NbWCuAl (F-43m)

NbWCuAl was built from NbWRuAl (F-43m; itself made from NbRu2Al by substitution) by replacing Ru by Cu.

How was it computed?
The DFT code relaxed the cell in PBEsol, with the DFT code's soft PAW datasets, plane waves to 420 eV, Gaussian smearing of 0.1 eV. A copy was also relaxed with the machine-learned potential PET-MAD-S 1.6.

Computing times, on virtual CPUs of a shared Intel Xeon (Granite Rapids) server
Method | k-points | One run
PBEsol | 11×11×11 | 28 s on 1 CPU
r2SCAN | 11×11×11 | 27 s on 1 CPU
PET-MAD-S 1.6 | n/a | under 1 s on 1 CPU
One run is the wall time to compute the 4-atom cell from scratch, at fixed geometry with those k-points, plus any analysis of its bands, orbitals and charges, which differs between methods.

The plasma energy is the unscreened one, from the bands' slopes on the Fermi surface, which was sampled on a fine grid of its own, and not on the k-mesh. It is not the plasmon's energy, which is shifted by transitions between bands. Among metals that have been measured, Drude fits to optical data mostly come within 10% of such values for simple and noble metals. They are up to about 40% lower for transition metals and their compounds, and lower still for strongly correlated ones. Spin-orbit coupling can matter with W: in tests on metals with 5d elements, it lowered the plasma energy by 5% typically and 17% at most. The resistivity is only the part that phonons cause in a perfect, ordered crystal, by the Boltzmann equation with harmonic phonons and no thermal expansion. In tests, half of 39 compounds measured 1.2 to 2 times PBEsol's, in part from their defects. A third measured more, carbides often several times as much, and a few somewhat less. Spin-orbit coupling is left out, and can matter with W: in tests with Ta, W, Re, Ir and Pt, leaving it out put the resistivity 4 to 36% low.

Where are the atoms?
data_NbWCuAl
_symmetry_space_group_name_H-M 'F-43m'
_symmetry_Int_Tables_number 216
_cell_length_a 6.228
_cell_length_b 6.228
_cell_length_c 6.228
_cell_angle_alpha 90
_cell_angle_beta 90
_cell_angle_gamma 90
loop_
_atom_site_label
_atom_site_fract_x
_atom_site_fract_y
_atom_site_fract_z
Al1 0 0 0
Nb1 0 0 0.5
Cu1 0.25 0.25 0.25
W1 0.25 0.25 0.75

What does the calculation predict?
Property | PBEsol | PET-MAD-S 1.6
Formation energy (eV/atom) | 0.181 | 0.157
Volume per atom (Å³) | 15.10 | 15.31
Resistivity from phonons at 300 K (mean over directions), in μΩ cm | 29.0 | n/a
Drude plasma energy (mean over directions), in eV | 4.58 | n/a

It has no band gap in PBEsol, and the states at the Fermi level are mainly Nb d and W d. r2SCAN in a DFT program disagrees on the resistivity from phonons at 300 K (mean over directions), giving 21.3 μΩ cm.

What is known of its stability?
At 0 K, PBEsol finds no imaginary vibration in a supercell of 108 atoms. In PBEsol it is unstable against its elements.